Relaxed structures: PbTiO3

In PbTiO3, every Ti atom was replaced by Zr, Sn or Hf. Each began in the structure of PbTiO3, and the atoms and the lattice relaxed within its symmetry.

PbTiO3 (Pm-3m), unstable to distortion according to a learned potential, relaxed in LAK (VASP):
{"group": "Pm-3m", "cell": {"a": 3.971}, "sites": [["O", "3c", 0, 0.5, 0.5], ["Pb", "1a", 0, 0, 0], ["Ti", "1b", 0.5, 0.5, 0.5]]}

PbZrO3 (Pm-3m), unstable to distortion according to a learned potential, relaxed in LAK (VASP):
{"group": "Pm-3m", "cell": {"a": 4.193}, "sites": [["O", "3c", 0, 0.5, 0.5], ["Pb", "1a", 0, 0, 0], ["Zr", "1b", 0.5, 0.5, 0.5]]}

PbSnO3 (Pm-3m), unstable to distortion according to a learned potential, relaxed in LAK (VASP):
{"group": "Pm-3m", "cell": {"a": 4.098}, "sites": [["O", "3c", 0, 0.5, 0.5], ["Pb", "1a", 0, 0, 0], ["Sn", "1b", 0.5, 0.5, 0.5]]}

PbHfO3 (Pm-3m), unstable to distortion according to a learned potential, relaxed in LAK (VASP):
{"group": "Pm-3m", "cell": {"a": 4.146}, "sites": [["Hf", "1b", 0.5, 0.5, 0.5], ["O", "3c", 0, 0.5, 0.5], ["Pb", "1a", 0, 0, 0]]}

PbZrO3 (Pm-3m), held on the lattice of PbTiO3, relaxed in LAK (VASP):
{"group": "Pm-3m", "cell": {"a": 3.972}, "sites": [["O", "3c", 0, 0.5, 0.5], ["Pb", "1a", 0, 0, 0], ["Zr", "1b", 0.5, 0.5, 0.5]]}
